Tetragonal Tb12Fe2Cd3 from first principles

The starting structure is that of Lu12Fe2Pb3 (I4/mmm), with Lu replaced by Tb, and Pb replaced by Cd.

VASP relaxed the atoms and the lattice in PBE, with PBE PAW potentials (Fe_pv, Cd, Tb_3), a 520 eV cutoff, Gaussian smearing of 0.1 eV and 4×4×4 k-points along the computed cell's own vectors. The spins are collinear and spin–orbit coupling is left out, so no moment has an orbital part. An atom's moment is the part within a sphere round it, so the atoms' moments needn't add up to the cell's. In a test, such moments on V to Ni lay typically 0.2 to 0.4 μB from measured ordered moments. In a test, a search of spin orders like the one below ended with antiparallel spins for three in four known antiferromagnets, and with parallel ones for seven in eight ferromagnets.

Computing times, on virtual CPUs of a shared Intel Xeon server
Method | k-points | Work | Runs | Total CPU time
PBE (VASP) | 4×4×4 | 1 cell of 17 atoms, relaxed | 5 | 2.9 h
A total includes any relaxation, mostly from another method's geometry, and further runs for band edges, spin states, other properties or references, whose cells and meshes can differ.

The 4f electrons of Tb are frozen in the core, as in Tb³⁺, so no computed moment includes theirs. By Hund's rules the free ion has 9 μB, from spin and orbit together, and a crystal's field can lower that. The PBE formation energy is against the pure elements, each relaxed by the same method, and has no fitted corrections. In a test on known compounds, such values lay typically 0.05 eV per atom from measured enthalpies, and over 0.18 in one case of ten. It doesn't show whether the crystal is stable against other compounds.

Net spin moment of the 17-atom cell, without the 4f electrons of Tb: PBE gives 1.16 μB
Formation energy: PBE gives −0.119 eV/atom
Volume: PBE gives 27.44 Å³ per atom

In PBE the state given has parallel spins, and no gap or one of under 0.1 eV. Its spins started with sizes of 3 μB on Fe. The crystal was first relaxed from a start with parallel spins, and one other pattern of signs was then tried at that geometry. The first state is the one given. The other had no atom with a moment of 0.1 μB or more, with a net moment of 0.00 μB for this cell, and lay 55 meV per atom of Fe above it. An order that wasn't tried may lie lower. The relaxation kept the symmetry of the atoms and their starting spins. Any distortions of under 0.02 Å were then averaged out.

The crystal is tetragonal, I4/mmm (No. 139), with a = 9.699 Å, c = 9.917 Å. These and the sites are of the conventional cell, and the computed one has 17 atoms.

Element | Site | Position | Spin moment in PBE, without the 4f electrons of Tb (μB)
Fe | 4e | 0, 0, 0.3871 | 1.29
Cd | 2a | 0, 0, 0 | 0.00
Cd | 4c | 0, 1/2, 0 | 0.01
Tb | 8h | 0.3055, 0.3055, 0 | −0.14
Tb | 16n | 0, 0.2484, 0.2055 | −0.07